Relaxed structures: Ca5Pd4Au

One point defect at a time was put into Ca5Pd4Au: Ca vacancy (site 2 of 3); Ca-on-Pd antisite (next to 8 Ca and 6 Pd). The perfect cell has 40 atoms. Its lattice was held, and the atoms relaxed.

A neutral Ca vacancy (site 2 of 3) in Ca5Pd4Au (P4/mmm), 40-atom cell, relaxed in r2SCAN:
{"group": "I4mm", "cell": {"a": 7.081, "c": 34.971}, "sites": [["Au", "8c", 0.2145, 0.2145, 0.2457], ["Ca", "2a", 0, 0, 0.0115], ["Ca", "2a", 0, 0, 0.163], ["Ca", "2a", 0, 0, 0.3078], ["Ca", "2a", 0, 0, 0.4036], ["Ca", "2a", 0, 0, 0.4983], ["Ca", "2a", 0, 0, 0.5954], ["Ca", "2a", 0, 0, 0.7073], ["Ca", "2a", 0, 0, 0.8033], ["Ca", "2a", 0, 0, 0.9049], ["Ca", "4b", 0, 0.5, 0.0002], ["Ca", "4b", 0, 0.5, 0.0992], ["Ca", "4b", 0, 0.5, 0.1969], ["Ca", "4b", 0, 0.5, 0.3016], ["Ca", "4b", 0, 0.5, 0.402], ["Pd", "8c", 0.2124, 0.2124, 0.6508], ["Pd", "8c", 0.239, 0.239, 0.5487], ["Pd", "8c", 0.2417, 0.2417, 0.9529], ["Pd", "8c", 0.2428, 0.2428, 0.8535]]}

A neutral Ca vacancy (site 2 of 3) in Ca5Pd4Au (P4/mmm), 40-atom cell, relaxed in PBEsol:
{"group": "I4mm", "cell": {"a": 7.008, "c": 34.601}, "sites": [["Au", "8c", 0.2119, 0.2119, 0.245], ["Ca", "2a", 0, 0, 0.0099], ["Ca", "2a", 0, 0, 0.1613], ["Ca", "2a", 0, 0, 0.3081], ["Ca", "2a", 0, 0, 0.4038], ["Ca", "2a", 0, 0, 0.4991], ["Ca", "2a", 0, 0, 0.5948], ["Ca", "2a", 0, 0, 0.7081], ["Ca", "2a", 0, 0, 0.8032], ["Ca", "2a", 0, 0, 0.9047], ["Ca", "4b", 0, 0.5, 0.0007], ["Ca", "4b", 0, 0.5, 0.0996], ["Ca", "4b", 0, 0.5, 0.1968], ["Ca", "4b", 0, 0.5, 0.3012], ["Ca", "4b", 0, 0.5, 0.4021], ["Pd", "8c", 0.211, 0.211, 0.651], ["Pd", "8c", 0.2425, 0.2425, 0.8536], ["Pd", "8c", 0.2428, 0.2428, 0.953], ["Pd", "8c", 0.2431, 0.2431, 0.5494]]}

A neutral Ca-on-Pd antisite (next to 8 Ca and 6 Pd) in Ca5Pd4Au (P4/mmm), 40-atom cell, relaxed in r2SCAN:
{"group": "I4mm", "cell": {"a": 7.081, "c": 34.971}, "sites": [["Au", "2a", 0, 0, 0.5026], ["Au", "2a", 0, 0, 0.9996], ["Au", "4b", 0, 0.5, 0.0008], ["Ca", "2a", 0, 0, 0.2991], ["Ca", "8c", 0.2336, 0.2336, 0.7458], ["Ca", "8c", 0.2338, 0.2338, 0.8529], ["Ca", "8c", 0.246, 0.246, 0.4496], ["Ca", "8c", 0.2462, 0.2462, 0.1493], ["Ca", "8c", 0.2499, 0.2499, 0.5524], ["Pd", "2a", 0, 0, 0.0994], ["Pd", "2a", 0, 0, 0.2068], ["Pd", "2a", 0, 0, 0.3917], ["Pd", "2a", 0, 0, 0.6021], ["Pd", "2a", 0, 0, 0.6929], ["Pd", "2a", 0, 0, 0.7995], ["Pd", "2a", 0, 0, 0.9059], ["Pd", "4b", 0, 0.5, 0.1015], ["Pd", "4b", 0, 0.5, 0.1972], ["Pd", "4b", 0, 0.5, 0.2995], ["Pd", "4b", 0, 0.5, 0.4012]]}

A neutral Ca-on-Pd antisite (next to 8 Ca and 6 Pd) in Ca5Pd4Au (P4/mmm), 40-atom cell, relaxed in PBEsol:
{"group": "I4mm", "cell": {"a": 7.008, "c": 34.601}, "sites": [["Au", "2a", 0, 0, 0.5029], ["Au", "2a", 0, 0, 0.9994], ["Au", "4b", 0, 0.5, 0.0008], ["Ca", "2a", 0, 0, 0.2992], ["Ca", "8c", 0.2339, 0.2339, 0.7459], ["Ca", "8c", 0.234, 0.234, 0.8528], ["Ca", "8c", 0.2457, 0.2457, 0.4495], ["Ca", "8c", 0.2459, 0.2459, 0.1493], ["Ca", "8c", 0.2499, 0.2499, 0.0524], ["Pd", "2a", 0, 0, 0.0993], ["Pd", "2a", 0, 0, 0.2062], ["Pd", "2a", 0, 0, 0.3922], ["Pd", "2a", 0, 0, 0.6021], ["Pd", "2a", 0, 0, 0.693], ["Pd", "2a", 0, 0, 0.7994], ["Pd", "2a", 0, 0, 0.9059], ["Pd", "4b", 0, 0.5, 0.1015], ["Pd", "4b", 0, 0.5, 0.1974], ["Pd", "4b", 0, 0.5, 0.2994], ["Pd", "4b", 0, 0.5, 0.401]]}
